Relaxed structures: SiO2

Films of SiO2 with (001) faces were cut to different thicknesses. Each has the bulk's composition, and bare surfaces. The in-plane lattice was held at the bulk's, and all atoms relaxed.

The (001) surface of SiO2 (P43212), 7.0 Å film, relaxed in PBEsol (GPAW):
12
Lattice="5.014 0 0 0 5.014 0 0 0 19.3172" pbc="T T F"
O 3.602 0.64 6.607
Si 4.021 4.392 7.362
O 0.516 3.825 7.55
O 3.064 3.455 8.29
Si 1.502 3.384 8.775
O 1.217 1.853 9.249
O 1.29 4.36 10.068
Si 1.005 0.876 10.542
O 4.457 0.948 11.027
O 1.991 1.318 11.767
Si 3.5 1.885 11.955
O 3.919 3.147 12.71

The (001) surface of SiO2 (P43212), 8.8 Å film, relaxed in PBEsol (GPAW):
15
Lattice="5.014 0 0 0 5.014 0 0 0 21.0774" pbc="T T F"
O 3.628 0.739 6.602
Si 4.001 4.481 7.363
O 0.473 3.849 7.538
O 3.02 3.601 8.318
Si 1.459 3.453 8.78
O 1.253 1.911 9.259
O 1.146 4.414 10.068
Si 0.952 0.952 10.539
O 4.414 1.146 11.01
O 1.911 1.253 11.819
Si 3.453 1.459 12.298
O 3.601 3.02 12.759
O 3.849 0.473 13.539
Si 4.481 4.001 13.714
O 0.739 3.628 14.476
